Relaxed structures: SiS2

In SiS2, one Si atom in 8 was replaced by Ru, W or Re. All runs used one cell of 24 atoms, in which the atoms and the lattice relaxed.

Ru substituting for Si in SiS2 (I-42d), 1 in 8, relaxed in r2SCAN (VASP):
{"group": "I-4", "cell": {"a": 7.845, "c": 17.579}, "sites": [["Ru", "2c", 0, 0.5, 0.25], ["S", "8g", 0.0099, 0.2354, 0.5611], ["S", "8g", 0.0143, 0.732, 0.8134], ["S", "8g", 0.0203, 0.2329, 0.0623], ["S", "8g", 0.022, 0.7428, 0.3134], ["Si", "2a", 0, 0, 0], ["Si", "2b", 0, 0, 0.5], ["Si", "2d", 0, 0.5, 0.75], ["Si", "8g", 0.2436, 0.2533, 0.6231]]}

Ru substituting for Si in SiS2 (I-42d), 1 in 8, relaxed in PBEsol (VASP):
{"group": "I-4", "cell": {"a": 7.732, "c": 17.493}, "sites": [["Ru", "2c", 0, 0.5, 0.25], ["S", "8g", 0.0042, 0.2397, 0.5614], ["S", "8g", 0.0096, 0.7367, 0.8134], ["S", "8g", 0.0161, 0.2377, 0.0623], ["S", "8g", 0.0178, 0.7462, 0.3126], ["Si", "2a", 0, 0, 0], ["Si", "2b", 0, 0, 0.5], ["Si", "2d", 0, 0.5, 0.75], ["Si", "8g", 0.2431, 0.2533, 0.6231]]}

Ru substituting for Si in SiS2 (I-42d), 1 in 8, relaxed in WC (GPAW):
{"group": "I-4", "cell": {"a": 7.734, "c": 17.506}, "sites": [["Ru", "2c", 0, 0.5, 0.25], ["S", "8g", 0.0038, 0.2401, 0.5614], ["S", "8g", 0.0092, 0.7372, 0.8133], ["S", "8g", 0.0156, 0.2381, 0.0623], ["S", "8g", 0.0172, 0.7464, 0.3126], ["Si", "2a", 0, 0, 0], ["Si", "2b", 0, 0, 0.5], ["Si", "2d", 0, 0.5, 0.75], ["Si", "8g", 0.2432, 0.2532, 0.6232]]}

W substituting for Si in SiS2 (I-42d), 1 in 8, relaxed in r2SCAN (VASP):
{"group": "I-4", "cell": {"a": 7.857, "c": 17.884}, "sites": [["S", "8g", 0.0097, 0.2384, 0.5581], ["S", "8g", 0.0156, 0.7307, 0.813], ["S", "8g", 0.0186, 0.7384, 0.3191], ["S", "8g", 0.023, 0.2301, 0.0623], ["Si", "2a", 0, 0, 0], ["Si", "2b", 0, 0, 0.5], ["Si", "2d", 0, 0.5, 0.75], ["Si", "8g", 0.24, 0.2566, 0.6213], ["W", "2c", 0, 0.5, 0.25]]}

W substituting for Si in SiS2 (I-42d), 1 in 8, relaxed in PBEsol (VASP):
{"group": "I-4", "cell": {"a": 7.771, "c": 17.761}, "sites": [["S", "8g", 0.0055, 0.2426, 0.5578], ["S", "8g", 0.0108, 0.7347, 0.8131], ["S", "8g", 0.0151, 0.7415, 0.3185], ["S", "8g", 0.019, 0.2341, 0.0625], ["Si", "2a", 0, 0, 0], ["Si", "2b", 0, 0, 0.5], ["Si", "2d", 0, 0.5, 0.75], ["Si", "8g", 0.2397, 0.2573, 0.6213], ["W", "2c", 0, 0.5, 0.25]]}

W substituting for Si in SiS2 (I-42d), 1 in 8, relaxed in WC (GPAW):
{"group": "I-4", "cell": {"a": 7.781, "c": 17.759}, "sites": [["S", "8g", 0.0053, 0.2427, 0.5578], ["S", "8g", 0.0105, 0.7349, 0.8131], ["S", "8g", 0.0148, 0.7411, 0.3184], ["S", "8g", 0.0187, 0.2344, 0.0625], ["Si", "2a", 0, 0, 0], ["Si", "2b", 0, 0, 0.5], ["Si", "2d", 0, 0.5, 0.75], ["Si", "8g", 0.2398, 0.2572, 0.6214], ["W", "2c", 0, 0.5, 0.25]]}

Re substituting for Si in SiS2 (I-42d), 1 in 8, spin-polarized, relaxed in r2SCAN (VASP):
{"group": "I-4", "cell": {"a": 7.867, "c": 17.686}, "sites": [["Re", "2c", 0, 0.5, 0.25], ["S", "8g", 0.0098, 0.2368, 0.5594], ["S", "8g", 0.0148, 0.731, 0.8133], ["S", "8g", 0.0213, 0.7421, 0.3156], ["S", "8g", 0.0223, 0.2313, 0.0624], ["Si", "2a", 0, 0, 0], ["Si", "2b", 0, 0, 0.5], ["Si", "2d", 0, 0.5, 0.75], ["Si", "8g", 0.2412, 0.2553, 0.6222]]}

Re substituting for Si in SiS2 (I-42d), 1 in 8, spin-polarized, relaxed in PBEsol (VASP):
{"group": "I-4", "cell": {"a": 7.768, "c": 17.584}, "sites": [["Re", "2c", 0, 0.5, 0.25], ["S", "8g", 0.0047, 0.241, 0.5593], ["S", "8g", 0.0102, 0.7352, 0.8133], ["S", "8g", 0.0176, 0.7454, 0.315], ["S", "8g", 0.0183, 0.2355, 0.0626], ["Si", "2a", 0, 0, 0], ["Si", "2b", 0, 0, 0.5], ["Si", "2d", 0, 0.5, 0.75], ["Si", "8g", 0.2406, 0.2557, 0.6221]]}

Re substituting for Si in SiS2 (I-42d), 1 in 8, spin-polarized, relaxed in WC (GPAW):
{"group": "I-4", "cell": {"a": 7.771, "c": 17.594}, "sites": [["Re", "2c", 0, 0.5, 0.25], ["S", "8g", 0.0043, 0.2413, 0.5595], ["S", "8g", 0.0097, 0.7357, 0.8133], ["S", "8g", 0.0172, 0.7446, 0.3148], ["S", "8g", 0.0178, 0.2359, 0.0625], ["Si", "2a", 0, 0, 0], ["Si", "2b", 0, 0, 0.5], ["Si", "2d", 0, 0.5, 0.75], ["Si", "8g", 0.2408, 0.2556, 0.6222]]}
